Relaxed structures from a DFT study of Si on N's site in InN (P63mc)

They can include metastable forms and reference structures, such as a clean host or a free molecule. Learned potentials proposed many of the starting structures, and made any amorphous part.

A periodic cell (In36N35Si, charge +4, net moment 1 μB), relaxed in HSE06:
72
Lattice="10.6423 0 0 5.3212 9.2165 0 0 0 11.4437" pbc="T T T"
N 3.527 2.069 2.129
N 7.102 2.07 2.127
N 5.316 5.109 2.123
N 8.866 5.129 2.131
N 12.409 5.124 2.132
N 7.111 8.189 2.067
N 10.639 8.215 2.129
N 14.165 8.194 2.062
In 1.749 1.037 2.585
In 8.891 1.046 2.569
In 5.317 7.163 2.61
In 5.315 1.024 2.797
In 3.532 4.119 2.799
In 7.102 4.122 2.796
In 10.634 4.119 2.764
In 8.875 7.187 2.783
In 12.401 7.187 2.783
Si 10.637 0.114 4.494
N 1.485 0.933 4.947
N 10.636 4.164 4.929
N 5.311 7.623 4.895
N 9.148 0.922 4.96
N 5.32 1.041 4.97
N 3.53 4.121 4.971
N 7.109 4.122 4.969
N 8.897 7.178 4.955
N 12.378 7.177 4.955
In 3.574 2.086 5.676
In 7.074 2.083 5.668
In 5.32 5.054 5.682
In 8.874 5.16 5.681
In 12.403 5.157 5.678
In 10.638 8.21 5.689
In 10.641 2.355 5.939
In 7.292 8.113 5.877
In 13.985 8.104 5.882
N 3.522 2.06 7.808
N 7.103 2.061 7.804
N 8.867 5.143 7.836
N 12.399 5.142 7.833
N 5.313 5.158 7.801
N 10.633 8.213 7.837
N 10.633 2.103 8
N 7.106 8.205 7.952
N 14.162 8.203 7.957
In 5.313 1.038 8.523
In 3.526 4.122 8.522
In 7.097 4.12 8.522
In 1.785 1.051 8.59
In 8.838 1.051 8.587
In 10.632 4.186 8.621
In 5.314 7.17 8.58
In 8.905 7.166 8.598
In 12.359 7.165 8.597
N 5.318 1.051 10.688
N 3.544 4.12 10.683
N 7.094 4.121 10.683
N 5.321 7.174 10.725
N 8.892 7.181 10.731
N 12.391 7.18 10.731
N 1.774 1.056 10.761
N 8.86 1.056 10.754
N 10.639 4.146 10.768
In 10.636 2.097 11.308
In 7.111 8.19 11.34
In 14.172 8.19 11.332
In 3.569 2.09 11.373
In 7.066 2.091 11.371
In 5.319 5.119 11.369
In 8.846 5.149 11.412
In 12.434 5.147 11.41
In 10.641 8.229 11.407

A periodic cell (In36N35Si, charge +3), relaxed in HSE06:
72
Lattice="10.6423 0 0 5.3212 9.2165 0 0 0 11.4437" pbc="T T T"
In 8.881 5.139 0.01
In 12.411 5.073 0.003
In 7.135 2.047 0.132
Si 9.797 0.409 1.455
N 14.309 8.22 2.005
N 5.239 5.142 2.122
N 7.142 8.126 2.149
N 10.682 8.244 2.147
N 3.454 2.05 2.16
N 12.365 5.147 2.174
N 8.848 5.168 2.169
N 7.016 2.156 2.286
In 1.781 0.922 2.841
In 3.498 4.103 2.85
In 12.438 7.242 2.811
In 5.286 1.053 2.879
In 7.015 4.244 2.854
In 5.379 7.124 2.868
In 8.938 7.192 2.854
In 10.594 4.205 2.954
In 8.857 1.877 3.365
N 1.745 1.057 4.999
N 5.3 1.054 5.029
N 3.562 4.128 5
N 7.104 4.145 5.019
N 5.334 7.189 5.01
N 8.906 7.203 5.007
N 12.454 7.244 4.964
N 10.672 4.18 5.13
N 8.866 1.152 5.385
In 3.545 2.092 5.686
In 5.318 5.142 5.723
In 8.851 5.181 5.737
In 12.477 5.202 5.685
In 7.124 8.199 5.668
In 10.66 8.231 5.708
In 14.219 8.21 5.668
In 6.948 2.154 5.805
In 10.755 2.159 5.835
N 3.602 2.068 7.848
N 12.464 5.143 7.84
N 7.127 8.17 7.816
N 5.341 5.095 7.879
N 8.845 5.147 7.889
N 10.649 8.224 7.871
N 14.213 8.161 7.895
N 7.073 2.088 7.956
In 8.854 1.023 8.123
N 10.701 2.072 8.111
In 1.923 0.952 8.491
In 10.657 4.245 8.5
In 5.386 7.138 8.502
In 12.387 7.167 8.51
In 5.332 1.028 8.621
In 3.559 4.101 8.569
In 7.109 4.124 8.636
In 8.89 7.184 8.571
N 1.899 0.969 10.662
In 10.774 2.079 10.735
N 3.548 4.087 10.742
N 10.638 4.143 10.688
N 5.4 7.097 10.666
N 12.339 7.097 10.681
N 8.89 7.171 10.733
N 5.407 1.037 10.787
N 7.148 4.046 10.796
In 14.171 7.896 11.143
N 9.077 0.917 11.383
In 3.6 2.048 11.433
In 5.35 5.065 11.411
In 7.121 8.168 11.426
In 10.64 8.204 11.434

A periodic cell (In36N35Si, charge -1), relaxed in HSE06:
72
Lattice="10.6423 0 0 5.3212 9.2165 0 0 0 11.4437" pbc="T T T"
In 5.33 5.13 0.016
Si 10.637 2.026 2.095
N 3.619 2.05 2.152
N 7.022 2.047 2.153
N 5.327 5.124 2.175
N 8.844 5.17 2.153
N 12.451 5.175 2.151
N 7.13 8.139 2.155
N 14.151 8.127 2.153
N 10.641 8.189 2.166
In 3.544 4.093 2.83
In 7.109 4.089 2.832
In 5.322 7.186 2.834
In 5.319 1.012 2.857
In 8.874 7.167 2.854
In 12.405 7.167 2.857
In 1.965 0.923 2.964
In 8.674 0.911 2.959
In 10.651 4.296 2.951
N 5.328 1.018 5.026
N 3.562 4.104 5.008
N 7.098 4.103 5.009
N 5.328 7.168 5.011
N 8.884 7.176 5.024
N 12.414 7.175 5.027
N 1.84 0.996 5.138
N 8.819 0.995 5.134
N 10.651 4.16 5.126
In 10.649 2.049 5.627
In 3.59 2.074 5.736
In 7.069 2.072 5.732
In 5.33 5.127 5.707
In 8.845 5.142 5.728
In 12.457 5.141 5.731
In 7.103 8.158 5.734
In 10.649 8.197 5.73
In 14.196 8.158 5.734
N 10.64 2.047 7.829
N 3.58 2.071 7.885
N 7.061 2.07 7.882
N 5.322 5.122 7.884
N 8.834 5.136 7.879
N 12.452 5.136 7.881
N 7.093 8.155 7.884
N 10.642 8.193 7.897
N 14.191 8.153 7.885
In 1.795 1.012 8.461
In 8.843 1.011 8.462
In 10.642 4.123 8.458
In 5.32 1.022 8.602
In 3.556 4.101 8.601
In 7.087 4.101 8.598
In 5.321 7.161 8.601
In 8.869 7.168 8.601
In 12.413 7.167 8.601
N 1.836 1.001 10.601
N 8.819 1 10.602
N 10.649 4.173 10.596
N 5.327 1.028 10.757
N 3.554 4.103 10.765
N 7.102 4.101 10.763
N 5.327 7.179 10.765
N 8.872 7.176 10.755
N 12.421 7.177 10.756
In 10.649 2.063 11.105
In 3.534 2.041 11.433
In 7.121 2.04 11.434
In 8.897 5.117 11.433
In 12.401 5.118 11.43
In 7.102 8.23 11.437
In 10.647 8.197 11.44
In 14.194 8.227 11.435

A periodic cell (In36N35Si, charge +1), relaxed in HSE06:
72
Lattice="10.6423 0 0 5.3212 9.2165 0 0 0 11.4437" pbc="T T T"
N 9.022 0.855 0.049
In 8.921 5.142 0.009
In 12.435 5.083 0.002
In 7.143 2.067 0.125
In 10.918 2.076 0.129
Si 9.297 0.267 1.663
N 14.221 7.857 1.809
N 3.545 2.063 2.142
N 5.286 5.144 2.126
N 7.111 8.2 2.135
N 10.691 8.248 2.149
N 12.373 5.105 2.167
N 8.869 5.208 2.159
N 6.986 2.208 2.274
In 1.68 1.092 2.684
In 3.532 4.099 2.826
In 7.065 4.26 2.849
In 5.383 7.137 2.827
In 12.399 7.149 2.811
In 8.911 7.231 2.836
In 5.3 1.066 2.873
In 10.601 4.087 2.882
In 8.845 1.865 3.438
N 1.741 1.092 4.891
N 5.297 1.07 5.033
N 3.568 4.139 4.992
N 7.118 4.172 5.029
N 5.322 7.22 4.987
N 8.89 7.218 4.999
N 12.451 7.24 4.977
N 10.68 4.213 5.079
N 8.832 1.155 5.508
In 7.12 8.267 5.617
In 3.518 2.09 5.667
In 5.323 5.164 5.689
In 8.888 5.19 5.737
In 12.465 5.188 5.689
In 10.652 8.242 5.681
In 14.207 8.215 5.688
In 6.925 2.188 5.821
In 10.773 2.192 5.775
N 3.577 2.067 7.842
N 5.356 5.099 7.846
N 7.145 8.226 7.782
N 10.649 8.233 7.841
N 10.721 2.08 7.934
N 8.896 5.137 7.908
N 12.441 5.105 7.853
In 8.887 1.061 8.049
N 7.063 2.101 7.973
N 14.213 8.162 7.957
In 5.433 7.145 8.451
In 12.358 7.138 8.48
In 8.89 7.197 8.55
In 1.838 1.019 8.56
In 5.316 1.033 8.606
In 3.571 4.105 8.556
In 7.128 4.139 8.63
In 10.668 4.12 8.604
N 5.47 7.089 10.606
N 12.343 7.086 10.635
N 1.911 0.995 10.689
N 3.585 4.105 10.728
N 8.921 7.175 10.714
N 5.432 1.034 10.764
N 10.666 4.045 10.768
N 7.171 4.064 10.783
In 14.222 7.901 10.979
In 3.643 2.055 11.43
In 5.379 5.087 11.418
In 7.151 8.185 11.416
In 10.675 8.205 11.429

A periodic cell (In36N35Si, net moment 1 μB), relaxed in HSE06:
72
Lattice="10.6423 0 0 5.3212 9.2165 0 0 0 11.4437" pbc="T T T"
In 5.325 5.125 0.007
Si 10.649 2.044 2.053
N 8.824 5.182 2.148
N 7.128 8.115 2.148
N 3.568 2.036 2.156
N 7.066 2.05 2.153
N 5.306 5.107 2.17
N 12.422 5.15 2.154
N 10.652 8.199 2.162
N 14.174 8.151 2.152
In 3.529 4.088 2.843
In 7.096 4.107 2.841
In 5.329 7.159 2.84
In 5.314 1.018 2.851
In 8.886 7.174 2.857
In 12.407 7.162 2.852
In 1.95 0.856 2.987
In 8.639 0.877 3.014
In 10.599 4.322 2.973
N 5.336 1.025 5.013
N 3.558 4.104 5.01
N 7.097 4.107 5.01
N 5.331 7.165 5.011
N 8.89 7.183 5.024
N 12.423 7.183 5.016
N 1.832 0.994 5.134
N 8.835 1.003 5.134
N 10.647 4.162 5.128
In 3.592 2.074 5.732
In 7.067 2.083 5.741
In 10.66 2.061 5.659
In 5.326 5.124 5.716
In 12.457 5.148 5.73
In 8.839 5.151 5.738
In 7.104 8.15 5.744
In 10.656 8.203 5.73
In 14.205 8.151 5.745
N 10.646 2.051 7.848
N 3.583 2.069 7.879
N 7.067 2.071 7.885
N 5.321 5.12 7.888
N 8.835 5.141 7.882
N 12.452 5.141 7.878
N 7.095 8.154 7.888
N 10.648 8.197 7.895
N 14.195 8.157 7.889
In 1.806 1.008 8.459
In 8.845 1.011 8.463
In 10.643 4.135 8.457
In 5.323 1.025 8.6
In 3.553 4.1 8.596
In 7.088 4.104 8.599
In 5.324 7.158 8.601
In 8.876 7.172 8.6
In 12.416 7.17 8.6
N 1.84 0.995 10.602
N 8.827 1.003 10.61
N 10.648 4.177 10.598
N 5.332 1.033 10.762
N 3.549 4.099 10.764
N 7.103 4.103 10.765
N 5.329 7.175 10.766
N 8.88 7.179 10.755
N 12.428 7.178 10.761
In 10.659 2.067 11.048
In 3.535 2.039 11.418
In 7.125 2.045 11.414
In 8.894 5.122 11.425
In 12.401 5.119 11.421
In 7.105 8.22 11.426
In 10.651 8.2 11.434
In 14.2 8.225 11.418

A periodic cell (In36N35Si, charge +2, net moment 1 μB), relaxed in HSE06:
72
Lattice="10.6423 0 0 5.3212 9.2165 0 0 0 11.4437" pbc="T T T"
N 9.076 0.905 0.05
In 8.897 5.14 0.018
In 12.419 5.075 0.005
In 7.139 2.048 0.161
Si 9.654 0.401 1.636
N 14.312 8.061 1.94
N 5.247 5.126 2.115
N 7.161 8.128 2.148
N 10.7 8.247 2.144
N 3.449 2.039 2.153
N 12.367 5.137 2.169
N 8.87 5.171 2.169
N 6.959 2.195 2.303
In 1.653 0.986 2.749
In 3.497 4.089 2.837
In 7.032 4.266 2.849
In 5.406 7.108 2.841
In 8.952 7.196 2.846
In 12.445 7.212 2.799
In 5.255 1.054 2.874
In 10.612 4.113 2.926
In 8.81 1.892 3.422
N 1.737 1.061 4.961
N 5.285 1.055 5.029
N 3.564 4.13 4.996
N 7.106 4.164 5.021
N 5.341 7.195 4.991
N 8.911 7.208 5.006
N 12.457 7.247 4.961
N 10.683 4.201 5.137
N 8.854 1.169 5.483
In 7.13 8.221 5.642
In 3.521 2.086 5.671
In 5.316 5.154 5.714
In 8.867 5.186 5.734
In 12.48 5.208 5.687
In 10.666 8.234 5.703
In 14.225 8.204 5.651
In 6.905 2.183 5.806
In 10.783 2.183 5.819
N 3.598 2.069 7.842
N 12.469 5.146 7.846
N 7.138 8.178 7.799
N 7.056 2.101 7.95
N 5.347 5.1 7.872
N 8.855 5.147 7.893
N 10.66 8.228 7.868
N 14.222 8.162 7.881
In 8.86 1.042 8.007
N 10.706 2.076 8.103
In 1.909 0.962 8.495
In 10.666 4.228 8.512
In 5.396 7.148 8.489
In 12.401 7.172 8.512
In 5.33 1.032 8.625
In 3.565 4.102 8.566
In 7.116 4.129 8.641
In 8.896 7.188 8.564
N 5.429 7.092 10.645
N 1.896 0.965 10.658
N 3.558 4.086 10.737
N 10.648 4.128 10.691
N 12.361 7.102 10.674
N 8.909 7.171 10.724
N 5.413 1.042 10.787
In 10.757 2.053 10.839
N 7.161 4.044 10.798
In 14.206 7.904 11.152
In 3.597 2.046 11.438
In 5.359 5.066 11.408
In 7.137 8.164 11.433
In 10.659 8.204 11.431

A periodic cell (In36N35Si, charge +5), relaxed in DD-RSH-CAM:
72
Lattice="10.6423 0 0 5.3212 9.2165 0 0 0 11.4437" pbc="T T T"
In 8.77 5.148 0.015
In 7.068 8.1 0.019
N 7.077 2.054 2.06
N 5.319 5.117 2.088
N 10.611 8.171 2.052
N 14.186 8.174 2.063
N 3.528 2.046 2.167
N 8.86 5.093 2.179
N 12.4 5.098 2.164
N 7.072 8.19 2.185
In 8.785 0.977 2.626
In 10.632 4.04 2.623
In 1.748 1.027 2.655
In 5.329 0.977 2.735
In 12.379 7.192 2.736
In 3.568 4.109 2.77
In 7.062 4.087 2.798
In 5.296 7.143 2.798
In 8.872 7.162 2.83
Si 10.522 1.978 4.772
N 5.398 0.982 4.913
N 9.056 1.13 4.861
N 3.558 4.105 4.942
N 12.42 7.258 4.912
N 1.416 1.221 5.045
N 7.093 4.089 4.956
N 5.312 7.164 4.954
N 8.847 7.152 4.994
N 10.642 3.676 5.08
In 3.723 2.072 5.513
In 12.523 5.264 5.515
In 7.146 2.078 5.63
In 14.242 8.222 5.627
In 5.346 5.133 5.663
In 8.848 5.067 5.667
In 7.038 8.194 5.658
In 10.615 8.178 5.665
In 11.913 2.789 6.884
N 3.319 2.062 7.697
N 12.316 4.925 7.706
N 7.055 2.028 7.774
N 5.278 5.095 7.817
N 8.796 5.113 7.815
N 7.052 8.133 7.804
N 10.593 8.165 7.816
N 14.155 8.168 7.77
In 5.293 0.999 8.472
In 8.802 0.985 8.481
N 10.699 2.078 8.463
In 7.039 4.073 8.522
In 5.274 7.132 8.519
In 8.818 7.141 8.514
In 12.38 7.157 8.471
In 3.561 4.105 8.569
In 1.868 0.753 8.784
In 10.456 4.314 8.793
N 5.275 1.022 10.628
N 12.39 7.135 10.629
N 8.798 0.987 10.676
N 3.52 4.081 10.705
N 7.073 4.092 10.677
N 8.83 7.149 10.683
N 5.306 7.157 10.676
N 1.804 0.961 10.899
In 10.616 2.033 10.87
N 10.603 4.157 10.913
In 7.049 2.052 11.32
In 10.608 8.176 11.319
In 14.168 8.156 11.322
In 3.573 2.058 11.424
In 5.307 5.116 11.366
In 12.44 5.145 11.423

A periodic cell (In36N35Si, charge +4, net moment 1 μB), relaxed in DD-RSH-CAM:
72
Lattice="10.6423 0 0 5.3212 9.2165 0 0 0 11.4437" pbc="T T T"
N 3.528 2.07 2.125
N 7.099 2.072 2.123
N 5.314 5.111 2.128
N 8.865 5.131 2.132
N 12.409 5.126 2.133
N 7.113 8.19 2.061
N 10.639 8.215 2.128
N 14.164 8.2 2.058
In 1.76 1.032 2.593
In 8.885 1.051 2.573
In 5.316 7.169 2.611
In 5.316 1.026 2.792
In 3.53 4.118 2.798
In 7.101 4.122 2.794
In 10.632 4.143 2.78
In 8.873 7.188 2.78
In 12.402 7.19 2.779
Si 10.635 0.117 4.497
N 1.475 0.927 4.947
N 10.636 4.182 4.942
N 5.31 7.64 4.887
N 9.157 0.92 4.957
N 5.32 1.041 4.966
N 3.529 4.117 4.971
N 7.111 4.118 4.968
N 8.899 7.177 4.952
N 12.376 7.177 4.951
In 3.583 2.088 5.683
In 7.063 2.086 5.675
In 5.32 5.029 5.694
In 8.868 5.165 5.689
In 12.41 5.163 5.687
In 10.638 8.209 5.684
In 10.64 2.362 5.933
In 7.287 8.106 5.873
In 13.988 8.103 5.876
N 3.523 2.059 7.813
N 7.101 2.06 7.809
N 8.865 5.143 7.842
N 12.403 5.141 7.839
N 5.313 5.151 7.809
N 10.634 8.212 7.833
N 10.635 2.104 8
N 7.105 8.201 7.952
N 14.163 8.2 7.954
In 5.313 1.033 8.526
In 3.525 4.12 8.531
In 7.1 4.12 8.53
In 1.786 1.046 8.585
In 8.838 1.048 8.58
In 10.633 4.187 8.616
In 5.314 7.168 8.58
In 8.905 7.168 8.593
In 12.361 7.167 8.592
N 5.319 1.049 10.69
N 8.857 1.054 10.746
N 3.544 4.12 10.691
N 7.094 4.121 10.69
N 5.321 7.172 10.726
N 8.893 7.178 10.727
N 12.391 7.178 10.727
N 1.776 1.053 10.754
N 10.64 4.143 10.763
In 10.636 2.092 11.292
In 7.113 8.188 11.336
In 14.17 8.19 11.329
In 3.568 2.087 11.37
In 7.067 2.089 11.368
In 5.319 5.118 11.375
In 8.849 5.147 11.412
In 12.431 5.145 11.409
In 10.641 8.225 11.406

A periodic cell (In36N35Si, charge +3), relaxed in DD-RSH-CAM:
72
Lattice="10.6423 0 0 5.3212 9.2165 0 0 0 11.4437" pbc="T T T"
In 8.882 5.14 0.01
In 12.411 5.072 0
In 7.136 2.047 0.132
Si 9.779 0.407 1.444
N 14.308 8.219 1.994
N 5.244 5.146 2.121
N 7.135 8.139 2.148
N 10.679 8.244 2.147
N 3.461 2.055 2.161
N 8.853 5.166 2.17
N 12.373 5.153 2.172
N 7.019 2.159 2.287
In 3.503 4.107 2.85
In 12.438 7.246 2.808
In 1.79 0.931 2.851
In 5.289 1.053 2.879
In 7.018 4.246 2.853
In 5.376 7.128 2.865
In 8.931 7.195 2.85
In 10.603 4.218 2.953
In 8.845 1.86 3.38
N 1.749 1.057 5.008
N 5.302 1.054 5.029
N 3.563 4.128 5
N 7.106 4.142 5.018
N 5.334 7.188 5.009
N 8.906 7.202 5.005
N 12.453 7.243 4.962
N 10.671 4.177 5.127
N 8.865 1.151 5.402
In 3.549 2.093 5.688
In 5.32 5.141 5.722
In 8.851 5.181 5.736
In 12.477 5.201 5.684
In 7.125 8.198 5.669
In 10.659 8.231 5.707
In 14.219 8.205 5.673
In 6.945 2.155 5.814
In 10.757 2.158 5.84
N 3.604 2.068 7.85
N 12.464 5.141 7.837
N 7.127 8.169 7.817
N 5.342 5.094 7.878
N 8.844 5.147 7.888
N 10.648 8.224 7.87
N 14.213 8.156 7.898
N 7.07 2.088 7.961
In 8.853 1.02 8.122
N 10.701 2.072 8.116
In 1.925 0.952 8.492
In 10.657 4.245 8.498
In 5.387 7.137 8.501
In 12.384 7.164 8.507
In 5.332 1.026 8.623
In 3.56 4.101 8.569
In 7.11 4.124 8.638
In 8.89 7.184 8.571
N 1.9 0.97 10.662
In 10.771 2.078 10.728
N 3.549 4.088 10.742
N 10.637 4.144 10.685
N 5.402 7.096 10.664
N 12.334 7.093 10.676
N 8.889 7.172 10.734
N 5.407 1.037 10.789
N 7.15 4.047 10.798
In 14.168 7.891 11.133
N 9.075 0.91 11.375
In 3.6 2.049 11.433
In 5.351 5.066 11.41
In 7.119 8.17 11.423
In 10.64 8.204 11.433

A periodic cell (In36N35Si, charge -1), relaxed in DD-RSH-CAM:
72
Lattice="10.6423 0 0 5.3212 9.2165 0 0 0 11.4437" pbc="T T T"
In 5.33 5.13 0.017
Si 10.635 2.025 2.097
N 3.616 2.049 2.154
N 7.024 2.046 2.155
N 5.328 5.125 2.178
N 8.847 5.166 2.154
N 12.449 5.173 2.151
N 7.129 8.143 2.156
N 14.15 8.128 2.154
N 10.64 8.188 2.167
In 3.543 4.092 2.831
In 7.109 4.088 2.833
In 5.322 7.187 2.835
In 5.319 1.013 2.855
In 10.652 4.294 2.949
In 8.871 7.165 2.852
In 12.406 7.166 2.855
In 1.962 0.926 2.967
In 8.676 0.912 2.959
N 5.328 1.018 5.026
N 3.562 4.105 5.009
N 7.097 4.103 5.01
N 5.328 7.168 5.012
N 8.884 7.176 5.024
N 12.414 7.175 5.026
N 1.842 0.995 5.141
N 8.817 0.994 5.135
N 10.652 4.16 5.124
In 10.649 2.048 5.624
In 3.591 2.075 5.738
In 7.068 2.073 5.734
In 5.33 5.127 5.709
In 8.844 5.142 5.728
In 12.458 5.142 5.731
In 7.103 8.157 5.736
In 10.649 8.197 5.73
In 14.196 8.157 5.736
N 10.641 2.047 7.829
N 3.581 2.071 7.887
N 7.06 2.07 7.883
N 5.322 5.122 7.886
N 8.832 5.137 7.878
N 12.453 5.136 7.881
N 7.092 8.153 7.886
N 10.642 8.192 7.897
N 14.191 8.152 7.886
In 1.798 1.011 8.459
In 8.841 1.009 8.459
In 10.642 4.126 8.452
In 5.321 1.022 8.603
In 3.557 4.102 8.601
In 7.087 4.101 8.599
In 5.321 7.16 8.602
In 8.869 7.168 8.601
In 12.413 7.167 8.601
N 1.834 1.003 10.601
N 8.82 1.001 10.598
N 10.65 4.175 10.59
N 5.327 1.029 10.758
N 3.554 4.103 10.767
N 7.103 4.101 10.765
N 5.327 7.18 10.767
N 8.872 7.176 10.757
N 12.422 7.177 10.757
In 10.647 2.067 11.095
In 3.534 2.04 11.433
In 7.122 2.039 11.434
In 8.899 5.116 11.432
In 12.401 5.118 11.429
In 7.102 8.231 11.436
In 10.647 8.197 11.439
In 14.194 8.229 11.434

A periodic cell (In36N35Si, charge +1), relaxed in DD-RSH-CAM:
72
Lattice="10.6423 0 0 5.3212 9.2165 0 0 0 11.4437" pbc="T T T"
In 8.919 5.143 0.006
N 9.021 0.844 0.052
In 7.142 2.065 0.125
In 10.898 2.083 0.112
Si 9.278 0.262 1.66
N 14.224 7.856 1.801
N 3.546 2.064 2.146
N 5.288 5.147 2.124
N 7.103 8.216 2.137
N 10.688 8.249 2.149
N 12.379 5.113 2.162
N 8.878 5.206 2.159
N 6.997 2.214 2.278
In 1.688 1.099 2.709
In 3.534 4.104 2.826
In 7.067 4.268 2.847
In 5.382 7.14 2.827
In 8.904 7.235 2.831
In 12.402 7.156 2.808
In 5.307 1.069 2.874
In 10.614 4.094 2.872
In 8.841 1.853 3.445
N 1.754 1.087 4.909
N 5.299 1.069 5.033
N 3.57 4.139 4.992
N 7.122 4.169 5.026
N 5.324 7.219 4.987
N 8.891 7.218 4.994
N 12.448 7.237 4.974
N 10.678 4.207 5.066
N 8.836 1.159 5.515
In 7.121 8.261 5.626
In 3.526 2.092 5.678
In 5.326 5.163 5.691
In 8.889 5.189 5.735
In 12.464 5.185 5.687
In 10.652 8.241 5.684
In 14.206 8.211 5.684
In 6.923 2.188 5.829
In 10.782 2.19 5.774
N 5.357 5.098 7.847
N 12.443 5.105 7.849
N 7.145 8.225 7.789
N 10.648 8.233 7.843
N 3.579 2.066 7.851
N 10.722 2.08 7.933
N 8.893 5.137 7.904
N 14.213 8.159 7.946
In 8.887 1.058 8.043
N 7.063 2.1 7.976
In 5.429 7.145 8.451
In 12.361 7.139 8.477
In 1.839 1.018 8.562
In 5.319 1.031 8.61
In 3.572 4.106 8.557
In 7.128 4.138 8.63
In 10.667 4.125 8.593
In 8.891 7.195 8.551
N 5.47 7.088 10.606
N 12.339 7.082 10.631
N 1.898 1 10.697
N 3.583 4.103 10.731
N 8.917 7.177 10.717
N 5.427 1.034 10.77
N 10.662 4.05 10.757
N 7.171 4.062 10.785
In 14.219 7.89 10.98
In 3.637 2.054 11.432
In 5.379 5.085 11.415
In 12.431 5.081 11.44
In 7.148 8.187 11.415
In 10.674 8.204 11.427

A periodic cell (In36N35Si, net moment 1 μB), relaxed in DD-RSH-CAM:
72
Lattice="10.6423 0 0 5.3212 9.2165 0 0 0 11.4437" pbc="T T T"
In 5.326 5.125 0.008
Si 10.649 2.045 2.054
N 8.828 5.179 2.147
N 7.126 8.12 2.148
N 3.567 2.036 2.158
N 7.067 2.049 2.155
N 5.308 5.108 2.171
N 12.422 5.15 2.154
N 10.651 8.198 2.163
N 14.174 8.151 2.152
In 3.53 4.089 2.843
In 7.098 4.106 2.841
In 5.329 7.161 2.841
In 5.314 1.019 2.85
In 8.883 7.172 2.854
In 12.408 7.161 2.85
In 1.947 0.86 2.99
In 8.641 0.876 3.016
In 10.603 4.319 2.971
N 5.336 1.025 5.013
N 3.558 4.104 5.01
N 7.097 4.107 5.01
N 5.331 7.164 5.011
N 8.89 7.182 5.022
N 12.422 7.183 5.015
N 1.834 0.994 5.138
N 8.833 1.002 5.138
N 10.648 4.162 5.126
In 3.593 2.075 5.735
In 7.066 2.084 5.743
In 10.66 2.06 5.657
In 5.326 5.123 5.716
In 12.458 5.149 5.731
In 8.839 5.151 5.737
In 7.104 8.149 5.745
In 14.205 8.149 5.746
In 10.655 8.202 5.729
N 10.645 2.051 7.85
N 3.584 2.069 7.882
N 7.065 2.071 7.886
N 5.321 5.12 7.888
N 8.832 5.141 7.881
N 12.454 5.142 7.878
N 7.095 8.152 7.889
N 10.648 8.196 7.895
N 14.195 8.155 7.89
In 1.808 1.006 8.457
In 8.841 1.009 8.461
In 10.643 4.14 8.451
In 5.323 1.024 8.601
In 3.555 4.101 8.597
In 7.088 4.105 8.599
In 5.324 7.157 8.602
In 8.876 7.172 8.599
In 12.416 7.17 8.601
N 1.839 0.997 10.601
N 8.828 1.003 10.608
N 10.649 4.179 10.591
N 5.332 1.033 10.764
N 3.549 4.099 10.766
N 7.104 4.103 10.766
N 5.329 7.175 10.768
N 8.879 7.179 10.756
N 12.428 7.178 10.761
In 10.657 2.069 11.038
In 3.534 2.039 11.419
In 7.126 2.045 11.414
In 8.896 5.122 11.423
In 12.4 5.119 11.42
In 7.105 8.221 11.425
In 10.651 8.199 11.434
In 14.2 8.225 11.418

A periodic cell (In36N35Si, charge +2, net moment 1 μB), relaxed in DD-RSH-CAM:
72
Lattice="10.6423 0 0 5.3212 9.2165 0 0 0 11.4437" pbc="T T T"
N 9.071 0.901 0.038
In 8.898 5.14 0.016
In 12.419 5.074 0.002
In 7.137 2.049 0.159
Si 9.629 0.406 1.622
N 14.31 8.068 1.927
N 5.253 5.134 2.116
N 7.153 8.146 2.15
N 10.696 8.246 2.145
N 3.459 2.046 2.155
N 12.376 5.143 2.167
N 8.878 5.165 2.17
N 6.963 2.197 2.304
In 1.666 1 2.762
In 3.504 4.095 2.836
In 7.035 4.268 2.847
In 5.401 7.118 2.838
In 8.944 7.197 2.842
In 12.447 7.218 2.796
In 5.259 1.054 2.873
In 10.625 4.12 2.921
In 8.798 1.878 3.439
N 1.742 1.06 4.971
N 5.288 1.054 5.029
N 3.567 4.131 4.996
N 7.11 4.158 5.019
N 5.34 7.195 4.99
N 8.911 7.205 5.003
N 12.456 7.245 4.959
N 10.682 4.191 5.128
N 8.851 1.166 5.5
In 7.131 8.218 5.643
In 3.526 2.087 5.674
In 5.32 5.154 5.713
In 8.868 5.183 5.732
In 12.479 5.204 5.684
In 10.664 8.232 5.703
In 14.223 8.198 5.659
In 6.901 2.183 5.82
In 10.783 2.177 5.825
N 3.6 2.069 7.844
N 12.468 5.143 7.842
N 7.139 8.177 7.799
N 5.348 5.098 7.87
N 8.854 5.146 7.89
N 10.658 8.227 7.867
N 14.22 8.157 7.887
In 8.857 1.038 8.009
N 7.054 2.101 7.959
N 10.705 2.074 8.111
In 1.912 0.96 8.496
In 10.665 4.228 8.511
In 5.398 7.145 8.488
In 12.397 7.168 8.509
In 5.329 1.03 8.628
In 3.566 4.102 8.565
In 7.117 4.13 8.643
In 8.896 7.186 8.564
N 5.43 7.092 10.643
N 1.899 0.966 10.657
N 3.559 4.087 10.736
N 10.647 4.13 10.688
N 12.356 7.098 10.67
N 8.906 7.172 10.726
N 5.411 1.041 10.79
In 10.756 2.052 10.83
N 7.162 4.045 10.801
In 14.204 7.901 11.138
In 3.597 2.049 11.439
In 5.359 5.068 11.408
In 7.135 8.168 11.431
In 10.659 8.204 11.43
